Relaxed structures: Zr2Ni

One point defect at a time was put into Zr2Ni: Ni vacancy; Zr-on-Ni antisite. The perfect cell has 24 atoms. Its lattice was held, and the atoms relaxed.

A neutral Ni vacancy in Zr2Ni (I4/mcm), 24-atom cell, relaxed in PBE (VASP):
{"group": "I422", "cell": {"a": 9.197, "c": 10.469}, "sites": [["Ni", "2b", 0, 0, 0.5], ["Ni", "4c", 0, 0.5, 0], ["Ni", "4d", 0, 0.5, 0.25], ["Ni", "4e", 0, 0, 0.2569], ["Zr", "16k", 0.0856, 0.2484, 0.8745], ["Zr", "16k", 0.0884, 0.2514, 0.3751]]}

A neutral Zr-on-Ni antisite in Zr2Ni (I4/mcm), 24-atom cell, relaxed in PBE (VASP):
{"group": "I422", "cell": {"a": 9.197, "c": 10.469}, "sites": [["Ni", "2b", 0, 0, 0.5], ["Ni", "4c", 0, 0.5, 0], ["Ni", "4d", 0, 0.5, 0.25], ["Ni", "4e", 0, 0, 0.258], ["Zr", "2a", 0, 0, 0], ["Zr", "16k", 0.0864, 0.2457, 0.3742], ["Zr", "16k", 0.091, 0.2634, 0.8715]]}
